Relaxed structures: Li3AlGa2O6

Films of Li3AlGa2O6 with (010) faces were cut to different thicknesses. Each has the bulk's composition, and bare surfaces. Indices refer to the conventional cell of the ordered crystal (Cm). On the hexagonal axes of the simpler crystal in which Ga and Al aren't told apart, (010) is of the type {11-20}. The in-plane lattice was held at the bulk's, and all atoms relaxed.

Li3AlGa2O6 (Cm), relaxed in HSE06:
{"group": "Cm", "cell": {"a": 5.321, "b": 9.216, "c": 5.465, "beta": 108.95}, "sites": [["Al", "2a", 0.3288, 0.5, 0.4855], ["Ga", "4b", 0.3236, 0.1669, 0.4714], ["Li", "2a", 0.3471, 0, 0.0211], ["Li", "4b", 0.3369, 0.3368, 0.0208], ["O", "2a", 0.1942, 0, 0.61], ["O", "2a", 0.2206, 0.5, 0.1613], ["O", "4b", 0.2079, 0.3386, 0.6102], ["O", "4b", 0.2112, 0.1668, 0.1337]]}

Li3AlGa2O6 (Cm), relaxed in r2SCAN+D3(BJ):
{"group": "Cm", "cell": {"a": 5.3, "b": 9.179, "c": 5.391, "beta": 109.16}, "sites": [["Al", "2a", 0.3367, 0.5, 0.5113], ["Ga", "4b", 0.3428, 0.1669, 0.5273], ["Li", "2a", 0.3198, 0, 0.9827], ["Li", "4b", 0.3315, 0.3369, 0.983], ["O", "2a", 0.4464, 0.5, 0.8405], ["O", "2a", 0.4705, 0, 0.3849], ["O", "4b", 0.4567, 0.1667, 0.87], ["O", "4b", 0.4573, 0.3386, 0.385]]}

The (010) surface of Li3AlGa2O6 (Cm), 4.6 Å film, relaxed in HSE06:
12
Lattice="5.4675 0.0007 0 -1.7276 5.0326 0 0 0 16.0744" pbc="T T F"
O 4.456 0.772 6.345
Ga 1.36 4.825 6.63
Li 4.533 2.565 6.663
O 0.905 3.112 6.653
Li 0.009 0.054 8.037
O 1.963 0.637 8.037
Al 1.856 2.449 8.037
O 3.37 3.253 8.037
Li 4.533 2.565 9.412
O 0.905 3.112 9.422
Ga 1.36 4.825 9.445
O 4.456 0.772 9.729

The (010) surface of Li3AlGa2O6 (Cm), 4.6 Å film, relaxed in PBEsol:
12
Lattice="5.4668 -0.0003 0 -1.7283 5.0308 0 0 0 16.0744" pbc="T T F"
O 4.47 0.785 6.346
Li 4.508 2.592 6.646
O 0.893 3.088 6.637
Ga 1.399 4.796 6.647
Li 0.016 0.08 8.037
O 1.956 0.616 8.037
Al 1.841 2.428 8.037
O 3.344 3.279 8.037
Li 4.508 2.592 9.428
O 0.893 3.088 9.438
Ga 1.399 4.796 9.428
O 4.47 0.785 9.728

The (010) surface of Li3AlGa2O6 (Cm), 4.6 Å film, relaxed in r2SCAN:
12
Lattice="5.4365 -0.0098 0 -1.7274 5.0299 0 0 0 16.0744" pbc="T T F"
O 4.444 0.764 6.348
Li 4.487 2.57 6.643
O 0.889 3.096 6.646
Ga 1.352 4.809 6.634
Li 0.014 0.063 8.037
O 1.945 0.626 8.037
Al 1.832 2.435 8.037
O 3.344 3.248 8.037
Li 4.487 2.57 9.431
O 0.889 3.096 9.428
Ga 1.352 4.809 9.44
O 4.444 0.764 9.727

The (010) surface of Li3AlGa2O6 (Cm), 4.6 Å film, relaxed in r2SCAN+D3(BJ):
12
Lattice="5.391 -0.0191 0 -1.7217 5.0125 0 0 0 16.0744" pbc="T T F"
O 4.42 0.757 6.343
Li 4.435 2.558 6.638
O 0.872 3.074 6.641
Ga 1.334 4.785 6.631
Li 0.017 0.069 8.037
O 1.929 0.613 8.037
Al 1.804 2.418 8.037
O 3.312 3.235 8.037
Li 4.435 2.558 9.437
O 0.872 3.074 9.433
Ga 1.334 4.785 9.443
O 4.42 0.757 9.732

The (010) surface of Li3AlGa2O6 (Cm), 9.2 Å film, relaxed in HSE06:
24
Lattice="5.4675 0.0007 0 -1.7276 5.0326 0 0 0 20.6805" pbc="T T F"
O 4.455 0.726 6.223
Li 4.562 2.497 6.629
Ga 1.34 4.878 6.662
O 0.857 3.172 6.764
O 1.926 0.67 8.037
Al 1.902 2.487 8.004
O 3.45 3.164 7.954
Li 3.718 5.02 7.96
O 4.523 0.657 9.503
Li 4.47 2.565 9.532
O 1.079 3.107 9.565
Ga 1.165 5.032 9.58
Li 5.334 0.048 11.148
O 1.943 0.591 11.115
Ga 2.029 2.515 11.101
O 3.659 3.173 11.177
O 1.063 3.187 12.643
O 4.314 0.648 12.726
Li 4.582 2.504 12.721
Al 1.038 5.004 12.676
O 1.72 0.656 13.916
Ga 2.203 2.362 14.019
Li 3.698 5.013 14.051
O 3.591 3.242 14.458

The (010) surface of Li3AlGa2O6 (Cm), 9.2 Å film, relaxed in PBEsol:
24
Lattice="5.4668 -0.0003 0 -1.7283 5.0308 0 0 0 20.6805" pbc="T T F"
O 4.475 0.729 6.226
Li 4.538 2.518 6.601
O 0.843 3.151 6.75
Ga 1.378 4.852 6.685
O 3.438 3.179 7.947
Li 5.456 0.002 7.956
O 1.914 0.651 8.041
Al 1.892 2.472 8.005
O 4.528 0.673 9.505
Li 4.471 2.585 9.524
O 1.056 3.091 9.567
Ga 1.174 5.023 9.582
O 1.92 0.575 11.114
Ga 2.038 2.507 11.098
Li 5.336 0.069 11.156
O 3.664 3.188 11.175
O 1.05 3.166 12.64
O 4.302 0.664 12.734
Li 4.592 2.518 12.725
Al 1.028 4.987 12.675
O 1.707 0.636 13.931
Ga 2.242 2.336 13.996
Li 5.402 0.002 14.08
O 3.611 3.245 14.454

The (010) surface of Li3AlGa2O6 (Cm), 9.2 Å film, relaxed in r2SCAN:
24
Lattice="5.4365 -0.0098 0 -1.7274 5.0299 0 0 0 20.6805" pbc="T T F"
O 4.448 0.715 6.231
Li 4.516 2.502 6.602
Ga 1.331 4.866 6.672
O 0.841 3.16 6.756
O 1.904 0.659 8.041
Al 1.877 2.475 8.006
O 3.426 3.155 7.956
Li 3.696 5.012 7.958
O 4.504 0.651 9.506
Li 4.451 2.561 9.527
O 1.052 3.094 9.564
Ga 1.147 5.021 9.583
O 1.915 0.579 11.116
Ga 2.011 2.506 11.097
Li 5.315 0.046 11.153
O 3.64 3.166 11.175
O 1.04 3.174 12.639
O 4.29 0.64 12.724
Li 4.559 2.497 12.723
Al 1.013 4.99 12.675
O 1.704 0.645 13.924
Ga 2.194 2.351 14.008
Li 3.652 5.017 14.078
O 3.584 3.23 14.449

The (010) surface of Li3AlGa2O6 (Cm), 9.2 Å film, relaxed in r2SCAN+D3(BJ):
24
Lattice="5.391 -0.0191 0 -1.7217 5.0125 0 0 0 20.6805" pbc="T T F"
O 4.424 0.706 6.235
Li 4.467 2.489 6.605
Ga 1.31 4.845 6.672
O 0.828 3.138 6.751
O 1.882 0.648 8.043
Al 1.85 2.459 8.011
O 3.398 3.139 7.967
Li 3.659 4.989 7.966
O 4.472 0.646 9.509
Li 4.413 2.548 9.531
O 1.027 3.075 9.565
Ga 1.125 4.996 9.585
Li 5.274 0.041 11.149
O 1.888 0.569 11.116
Ga 1.985 2.49 11.096
O 3.612 3.152 11.172
O 1.021 3.154 12.637
O 4.258 0.633 12.713
Li 4.519 2.482 12.714
Al 0.989 4.965 12.67
O 1.689 0.632 13.929
Ga 2.171 2.338 14.008
Li 5.328 -0.017 14.076
O 3.563 3.212 14.446

The (010) surface of Li3AlGa2O6 (Cm), 13.8 Å film, relaxed in HSE06:
36
Lattice="5.4675 0.0007 0 -1.7276 5.0326 0 0 0 25.2866" pbc="T T F"
O 4.429 0.719 6.203
Li 4.536 2.492 6.594
Ga 1.322 4.876 6.672
O 0.823 3.174 6.78
O 3.429 3.16 7.915
Li 3.707 5.009 7.932
Al 1.881 2.491 8.01
O 1.908 0.674 8.058
O 4.518 0.644 9.469
Li 4.472 2.548 9.471
Ga 2.885 0.009 9.589
O 1.073 3.119 9.578
Li 5.374 0.014 11.097
Ga 2.048 2.549 11.11
O 3.691 3.151 11.079
O 1.952 0.616 11.166
Al 2.843 0.006 12.643
O 4.42 0.583 12.643
Li 4.542 2.477 12.643
O 1.073 3.206 12.643
O 1.952 0.616 14.121
Li 5.374 0.014 14.189
Ga 2.048 2.549 14.176
O 3.691 3.151 14.208
Ga 2.885 0.009 15.697
O 1.073 3.119 15.709
O 4.518 0.644 15.817
Li 4.472 2.548 15.816
O 1.908 0.674 17.229
Al 1.881 2.491 17.277
O 3.429 3.16 17.372
Li 3.707 5.009 17.354
O 0.823 3.174 18.507
Ga 1.322 4.876 18.614
Li 4.536 2.492 18.692
O 4.429 0.719 19.084

The (010) surface of Li3AlGa2O6 (Cm), 13.8 Å film, relaxed in PBEsol:
36
Lattice="5.4668 -0.0003 0 -1.7283 5.0308 0 0 0 25.2866" pbc="T T F"
O 4.449 0.72 6.203
Li 4.51 2.511 6.563
Ga 1.362 4.847 6.698
O 0.805 3.153 6.771
O 3.415 3.174 7.905
Li 3.72 5.02 7.922
Al 1.87 2.475 8.014
O 1.896 0.654 8.064
O 4.53 0.658 9.466
Li 4.474 2.566 9.457
Ga 2.898 0.005 9.594
O 1.048 3.105 9.583
Li 5.384 0.027 11.095
Ga 2.052 2.544 11.112
O 3.696 3.159 11.076
O 1.931 0.605 11.165
Al 2.842 0.001 12.643
O 4.426 0.588 12.643
Li 4.55 2.48 12.643
O 1.051 3.191 12.643
O 1.931 0.605 14.122
Li 5.384 0.027 14.192
Ga 2.052 2.544 14.174
O 3.696 3.159 14.211
Ga 2.898 0.005 15.693
O 1.048 3.105 15.704
O 4.53 0.658 15.821
Li 4.474 2.566 15.829
O 1.896 0.654 17.222
Al 1.87 2.475 17.272
O 3.415 3.174 17.382
Li 3.72 5.02 17.364
O 0.805 3.153 18.516
Ga 1.362 4.847 18.589
Li 4.51 2.511 18.724
O 4.449 0.72 19.083

The (010) surface of Li3AlGa2O6 (Cm), 13.8 Å film, relaxed in r2SCAN:
36
Lattice="5.4365 -0.0098 0 -1.7274 5.0299 0 0 0 25.2866" pbc="T T F"
O 4.423 0.708 6.211
Li 4.491 2.498 6.568
Ga 1.314 4.864 6.684
O 0.807 3.162 6.775
O 3.406 3.151 7.918
Li 3.687 5.001 7.93
Al 1.857 2.48 8.014
O 1.886 0.663 8.063
O 4.501 0.639 9.472
Li 4.454 2.545 9.466
Ga 2.868 0.002 9.594
O 1.046 3.107 9.579
Li 5.355 0.01 11.098
Ga 2.027 2.54 11.112
O 3.67 3.143 11.079
O 1.923 0.606 11.167
Al 2.816 -0.004 12.643
O 4.396 0.573 12.643
Li 4.524 2.465 12.643
O 1.045 3.193 12.643
O 1.923 0.606 14.12
Li 5.355 0.01 14.188
Ga 2.027 2.54 14.175
O 3.67 3.143 14.208
Ga 2.868 0.002 15.692
O 1.046 3.107 15.708
O 4.501 0.639 15.815
Li 4.454 2.545 15.821
O 1.886 0.663 17.224
Al 1.857 2.48 17.273
O 3.406 3.151 17.369
Li 3.687 5.001 17.357
O 0.807 3.162 18.512
Ga 1.314 4.864 18.603
Li 4.491 2.498 18.719
O 4.423 0.708 19.075

The (010) surface of Li3AlGa2O6 (Cm), 13.8 Å film, relaxed in r2SCAN+D3(BJ):
36
Lattice="5.391 -0.0191 0 -1.7217 5.0125 0 0 0 25.2866" pbc="T T F"
O 4.404 0.701 6.224
Li 4.445 2.487 6.579
Ga 1.297 4.846 6.691
O 0.798 3.144 6.775
O 3.38 3.135 7.938
Li 3.652 4.979 7.947
Al 1.832 2.465 8.025
O 1.867 0.653 8.071
O 4.471 0.632 9.485
Li 4.417 2.53 9.48
Ga 2.84 -0.005 9.602
O 1.02 3.088 9.585
Li 5.313 0.002 11.104
Ga 1.997 2.522 11.116
O 3.639 3.126 11.086
O 1.893 0.595 11.17
O 4.361 0.563 12.643
Li 4.482 2.446 12.643
O 1.016 3.171 12.643
Al 1.061 4.999 12.643
O 1.893 0.595 14.117
Li 5.313 0.002 14.182
Ga 1.997 2.522 14.171
O 3.639 3.126 14.201
Ga 2.84 -0.005 15.684
O 1.02 3.088 15.702
O 4.471 0.632 15.802
Li 4.417 2.53 15.807
O 1.867 0.653 17.216
Al 1.832 2.465 17.262
O 3.38 3.135 17.348
Li 3.652 4.979 17.339
O 0.798 3.144 18.512
Ga 1.297 4.846 18.596
Li 4.445 2.487 18.708
O 4.404 0.701 19.063
